Relaxed structures: TiCu8

In TiCu8, a fraction x of the Cu atoms was replaced by Ag. Every composition used one cell of 9 atoms with 8 of these sites, and the atoms and the lattice relaxed.

TiCu8 (I4/mmm), relaxed in PBEsol:
{"group": "I4/mmm", "cell": {"a": 7.713, "c": 3.595}, "sites": [["Cu", "8h", 0.1692, 0.1692, 0.5], ["Cu", "8i", 0, 0.3357, 0], ["Ti", "2a", 0, 0, 0]]}

TiCu5Ag3 (Imm2), relaxed in PBEsol:
{"group": "Imm2", "cell": {"a": 3.438, "b": 8.374, "c": 8.605}, "sites": [["Ag", "2a", 0, 0, 0.3384], ["Ag", "4d", 0, 0.3284, 0.3291], ["Cu", "2a", 0, 0, 0.6587], ["Cu", "4d", 0, 0.3335, 0.0146], ["Cu", "4d", 0, 0.3337, 0.6539], ["Ti", "2a", 0, 0, 0.0079]]}

TiCu3Ag5 (Imm2), spin-polarized, relaxed in PBEsol:
{"group": "Imm2", "cell": {"a": 3.898, "b": 8.278, "c": 8.324}, "sites": [["Ag", "2a", 0, 0, 0.3467], ["Ag", "4d", 0, 0.3279, 0.6621], ["Ag", "4d", 0, 0.3349, 0.3296], ["Cu", "2a", 0, 0, 0.6642], ["Cu", "4d", 0, 0.3393, 0.005], ["Ti", "2a", 0, 0, 0.9957]]}

TiCu2Ag6 (Immm), spin-polarized, relaxed in PBEsol:
{"group": "Immm", "cell": {"a": 3.857, "b": 8.453, "c": 8.565}, "sites": [["Ag", "4i", 0, 0, 0.3399], ["Ag", "8l", 0, 0.3313, 0.337], ["Cu", "4g", 0, 0.3316, 0], ["Ti", "2a", 0, 0, 0]]}

TiAg8 (I4/mmm), spin-polarized, relaxed in PBEsol:
{"group": "I4/mmm", "cell": {"a": 8.645, "c": 4.012}, "sites": [["Ag", "8h", 0.1648, 0.1648, 0.5], ["Ag", "8i", 0, 0.3319, 0], ["Ti", "2a", 0, 0, 0]]}
